Trigonal YAgOSe from first principles

YAgOSe was modelled from YAgOTe (R3m; itself made from SrO by substitution) by replacing Te by Se.

How was it computed?
The geometry is from PBEsol (VASP, 520 eV cutoff) under symmetry constraints. Single-point runs followed with r2SCAN (VASP) and PBE (GPAW). Values from the machine-learned potential SevenNet-0 follow a separate relaxation.

Computing times, on virtual CPUs of a shared server
Method | k-points | One run
PBEsol (VASP) | 11×11×11 | not given
PBE (GPAW) | 11×11×11 | 3.7 min on 4 CPUs
r2SCAN (VASP) | 11×11×11 | not given
SevenNet-0 | n/a | under 1 s on 1 CPU
One run is the wall time to compute the 4-atom cell from scratch, at fixed geometry with those k-points, plus any analysis of its bands, orbitals and charges, which differs between methods.

A machine-learned potential finds that this structure, once disturbed, distorts and gains at least 94 meV per atom.

Where are the atoms?
The crystal is trigonal (R3m). Its primitive cell in extended XYZ format, in Å:
4
Lattice="1.901 3.2927 0 -1.901 3.2927 0 0 -2.1951 5.7868" pbc="T T T"
O 0 0 0.418
Y 0 4.39 1.007
Ag 0 0 4.33
Se 0 2.195 2.925

What does the calculation predict?
Band gap (eV): PBEsol gives 0.04, r2SCAN gives 0.59, PBE gives 0.16
Formation energy (eV/atom): PBEsol gives −1.657, SevenNet-0 gives −1.632
Volume per atom (Å³): PBEsol gives 18.11, SevenNet-0 gives 18.55
Bulk modulus (GPa): SevenNet-0 gives 70

What is known of its stability?
At 0 K, SevenNet-0 finds no imaginary vibration in a supercell of 32 atoms.